Ta6HfRu (I4/mmm)

Ta6HfRu was modelled from Ta6VRu (I4/mmm) by replacing V by Hf.

The geometry is from r2SCAN (VASP, 500 eV cutoff) under symmetry constraints. Single-point runs followed with RPA@r2SCAN (VASP). Values from PBEsol (Quantum ESPRESSO) follow a separate relaxation.

Computing times, on virtual CPUs of a shared Intel Xeon server
Method | k-points | One run
r2SCAN (VASP) | 8×8×8 | not given
r2SCAN (GPAW) | 8×8×8 | 9.1 min on 8 CPUs
PBEsol (Quantum ESPRESSO) | 8×8×8 | not given
SCAN+rVV10 (VASP) | 8×8×8 | not given
RPA@r2SCAN (VASP) | n/a | not given
PBEsol+DMFT (w2dynamics) | 8×8×8 | not given
One run is the wall time to compute the 8-atom cell from scratch, at fixed geometry with those k-points, plus any analysis of its bands, orbitals and charges, which differs between methods. The RPA's time for a cell covers about twenty starts of its program, on the primitive cell and several k-meshes, which count as one run. DMFT's k-points and times are for primitive cells, which can have fewer atoms, and one run covers its bands and all the iterations of its loop.

The RPA's numerical error is about 5 meV per atom in a crystal with a clear gap and 15 in one without, or at times three times that, so it doesn't resolve smaller differences. The density of states is a broadened average over interpolated bands, and can be 20% or more from the value at the Fermi level itself.

The crystal is tetragonal (I4/mmm). Its primitive cell in JSON:
{"lattice_angstrom": [[0.0, -4.6651, 0.0], [-4.6651, 0.0, 0.0], [2.3326, -2.3326, -6.5052]], "species": ["Hf", "Ru", "Ta", "Ta", "Ta", "Ta", "Ta", "Ta"], "fractional": [[0.0, 0.0, 0.0], [0.5, 0.5, 0.0], [0.2458, 0.7542, 0.5085], [0.7542, 0.2458, 0.4915], [0.6238, 0.8762, 0.7524], [0.3762, 0.1238, 0.2476], [0.1238, 0.3762, 0.7524], [0.8762, 0.6238, 0.2476]]}

Property | r2SCAN | PBEsol | RPA@r2SCAN
Formation energy (eV/atom) | −0.076 | −0.068 | −0.063
Volume per atom (Å³) | 17.70 | 17.25 | n/a
Density of states at E_F (states/eV per atom) | 0.91 | 0.94 | n/a

It has no band gap in r2SCAN, and the states at the Fermi level are mainly Ta d. Dynamical mean-field theory (PBEsol+DMFT in w2dynamics; U = 4.7 eV and J = 0.62 eV on Ru d) describes the paramagnet at 600 K. Such results depend on U and J. The paramagnet is a Fermi liquid. It has a mass enhancement of 1.0 and no large unscreened d moment.

At 0 K, the machine-learned potential PET-MAD-S 1.6 finds no imaginary vibration in a supercell of 64 atoms.